Relaxed structures: PdAu2Cu2Zn2

The outermost plane of Au on both faces of a (001) film of PdAu2Cu2Zn2 was replaced by Ag, Cd or In. The film has 14 atoms in its cell. They relaxed, at the in-plane lattice that an earlier step gave it.

A (001) film of PdAu2Cu2Zn2, about 12 Å thick (on the ordered crystal's own axes), relaxed in PBEsol:
14
Lattice="4.6444 0.0091 0 -1.4802 3.3907 0 0 0 24.5332" pbc="T T F"
Au 1.556 2.698 6.592
Cu -0.736 1.697 7.457
Zn 1.519 0.663 8.25
Pd 2.377 3.056 9.132
Zn 0.012 2.024 10.043
Cu 2.271 0.991 10.834
Au 3.096 3.37 11.77
Au 0.81 2.372 12.763
Cu 3.115 1.36 13.699
Zn 0.73 0.319 14.491
Pd 1.529 2.686 15.401
Zn 3.867 1.688 16.283
Cu 1.478 0.645 17.076
Au 2.35 3.044 17.941

A (001) film of PdAu2Cu2Zn2, about 12 Å thick (on the ordered crystal's own axes), relaxed in r2SCAN:
14
Lattice="4.6444 0.0091 0 -1.4802 3.3907 0 0 0 24.5332" pbc="T T F"
Au 1.552 2.696 6.502
Cu -0.735 1.697 7.386
Zn 1.525 0.666 8.191
Pd 2.381 3.058 9.078
Zn 0.009 2.022 10.004
Cu 2.266 0.989 10.794
Au 3.094 3.369 11.749
Au 0.812 2.373 12.784
Cu 3.12 1.362 13.739
Zn 0.733 0.32 14.529
Pd 1.525 2.684 15.455
Zn 3.861 1.686 16.342
Cu 1.477 0.645 17.148
Au 2.354 3.046 18.031

A (001) film of PdAu2Cu2Zn2, about 12 Å thick (on the ordered crystal's own axes), with Ag for the outermost Au, relaxed in PBEsol:
14
Lattice="4.6444 0.0091 0 -1.4802 3.3907 0 0 0 24.3498" pbc="T T F"
Ag 1.664 2.745 6.442
Cu -0.659 1.731 7.468
Zn 1.541 0.673 8.16
Pd 2.337 3.038 9.022
Zn 0.01 2.023 9.966
Cu 2.275 0.993 10.755
Au 3.097 3.37 11.665
Au 0.809 2.372 12.685
Cu 3.111 1.358 13.595
Zn 0.732 0.32 14.384
Pd 1.569 2.704 15.328
Zn 3.845 1.679 16.19
Cu 1.401 0.612 16.881
Ag 2.242 2.997 17.908

A (001) film of PdAu2Cu2Zn2, about 12 Å thick (on the ordered crystal's own axes), with Ag for the outermost Au, relaxed in r2SCAN:
14
Lattice="4.6444 0.0091 0 -1.4802 3.3907 0 0 0 24.3498" pbc="T T F"
Ag 1.672 2.748 6.347
Cu -0.655 1.733 7.406
Zn 1.537 0.671 8.099
Pd 2.324 3.033 8.967
Zn -0.001 2.018 9.925
Cu 2.266 0.989 10.719
Au 3.096 3.37 11.641
Au 0.81 2.372 12.709
Cu 3.12 1.362 13.63
Zn 0.743 0.324 14.425
Pd 1.582 2.709 15.383
Zn 3.849 1.681 16.251
Cu 1.397 0.61 16.944
Ag 2.234 2.994 18.003

A (001) film of PdAu2Cu2Zn2, about 12 Å thick (on the ordered crystal's own axes), with Cd for the outermost Au, relaxed in PBEsol:
14
Lattice="4.6444 0.0091 0 -1.4802 3.3907 0 0 0 24.3498" pbc="T T F"
Cd 1.678 2.751 6.312
Cu -0.658 1.731 7.43
Zn 1.534 0.67 8.192
Pd 2.33 3.036 9.02
Zn -0.008 2.015 9.947
Cu 2.27 0.991 10.738
Au 3.096 3.37 11.68
Au 0.81 2.372 12.67
Cu 3.116 1.36 13.612
Zn 0.75 0.328 14.403
Pd 1.576 2.707 15.33
Zn 3.853 1.682 16.158
Cu 1.4 0.611 16.92
Cd 2.228 2.991 18.038

A (001) film of PdAu2Cu2Zn2, about 12 Å thick (on the ordered crystal's own axes), with Cd for the outermost Au, relaxed in r2SCAN:
14
Lattice="4.6444 0.0091 0 -1.4802 3.3907 0 0 0 24.3498" pbc="T T F"
Cd 1.677 2.751 6.22
Cu -0.66 1.73 7.358
Zn 1.53 0.668 8.126
Pd 2.324 3.033 8.966
Zn -0.015 2.012 9.901
Cu 2.26 0.986 10.696
Au 3.094 3.369 11.654
Au 0.812 2.373 12.695
Cu 3.127 1.365 13.654
Zn 0.757 0.331 14.449
Pd 1.582 2.709 15.384
Zn 3.856 1.683 16.224
Cu 1.401 0.612 16.992
Cd 2.229 2.992 18.13

A (001) film of PdAu2Cu2Zn2, about 12 Å thick (on the ordered crystal's own axes), with In for the outermost Au, relaxed in PBEsol:
14
Lattice="4.6444 0.0091 0 -1.4802 3.3907 0 0 0 24.3498" pbc="T T F"
In 1.687 2.755 6.242
Cu -0.66 1.73 7.377
Zn 1.482 0.647 8.232
Pd 2.292 3.019 8.996
Zn -0.034 2.003 9.944
Cu 2.259 0.986 10.751
Au 3.092 3.368 11.658
Au 0.814 2.374 12.692
Cu 3.127 1.365 13.599
Zn 0.776 0.339 14.405
Pd 1.614 2.723 15.354
Zn -0.74 1.695 16.118
Cu 1.402 0.612 16.973
In 2.219 2.987 18.108

A (001) film of PdAu2Cu2Zn2, about 12 Å thick (on the ordered crystal's own axes), with In for the outermost Au, relaxed in r2SCAN:
14
Lattice="4.6444 0.0091 0 -1.4802 3.3907 0 0 0 24.3498" pbc="T T F"
In 1.691 2.757 6.147
Cu -0.659 1.731 7.294
Zn 1.48 0.646 8.159
Pd 2.287 3.017 8.932
Zn -0.044 1.999 9.894
Cu 2.245 0.98 10.707
Au 3.088 3.366 11.625
Au 0.818 2.376 12.724
Cu 3.142 1.371 13.643
Zn 0.786 0.343 14.456
Pd 1.619 2.725 15.418
Zn -0.739 1.696 16.191
Cu 1.401 0.611 17.056
In 2.215 2.985 18.203
